Computed properties of Y3As2P (Immm)

This crystal was modelled from YAs (Fm-3m) by replacing 33.3% of the As by P in an ordered pattern.

VASP relaxed the cell in PBEsol, with PBE PAW potentials (P, As, Y_sv), a 450 eV cutoff, Gaussian smearing of 0.1 eV. A copy was also relaxed with the machine-learned potential MACE-MPA-0.

Computing times, on virtual CPUs of a shared server
Method | k-points | One run
PBEsol (VASP) | 10×10×10 | 3 min on 2 CPUs
SCAN (VASP) | 10×10×10 | 6.3 min on 6 CPUs
MACE-MPA-0 | n/a | under 1 s on 1 CPU
One run is the wall time to compute the 6-atom cell from scratch, at fixed geometry with those k-points, plus any analysis of its bands, orbitals and charges, which differs between methods.

The formation energy's elemental references include orthorhombic P. The plasma energy is the unscreened one, from the bands' slopes on the Fermi surface, which was sampled on a fine grid of its own, and not on the k-mesh. It is not the plasmon's energy, which is shifted by transitions between bands. Among metals that have been measured, Drude fits to optical data mostly come within 10% of such values for simple and noble metals. They are up to about 40% lower for transition metals and their compounds, and lower still for strongly correlated ones. The mean over directions is a root mean square. The product ρλ of resistivity and mean free path follows from the Fermi surface alone, which was sampled on a fine grid of its own, and not on the k-mesh. It assumes one mean free path λ for all electrons, and gives neither ρ nor λ by itself. The smaller it is, the less resistivity a thin film's or wire's surfaces add. As a guide to real films it is rough: among metals that have been measured, fits to resistivity against thickness match it for some, and are larger for most, at times tenfold. The mean over directions is a harmonic one.

The crystal is orthorhombic (Immm). Its primitive cell in extended XYZ format, in Å:
6
Lattice="0 2.8486 2.8486 5.703 0 0 2.8515 2.8533 -5.7019" pbc="T T T"
P 2.852 0 0
As 2.852 2.843 -2.843
As 5.703 2.859 -0.011
Y 0 0 0
Y 5.703 2.888 -2.888
Y 2.852 2.814 0.035

Formation energy (eV/atom): PBEsol gives −1.612, MACE-MPA-0 gives −1.581
Volume per atom (Å³): PBEsol gives 23.16, MACE-MPA-0 gives 24.20
Drude plasma energy (mean over directions), in eV: PBEsol gives 2.55
Resistivity times mean free path, ρλ (mean over directions), in 10⁻¹⁶ Ω m²: PBEsol gives 54.2

It has no band gap in PBEsol, and the states at the Fermi level are mainly Y d and As p.

At 0 K, MACE-MPA-0 finds no imaginary vibration in a supercell of 24 atoms. Its PBEsol energy of mixing from YAs and YP in the Fm-3m structure is +4 meV/atom.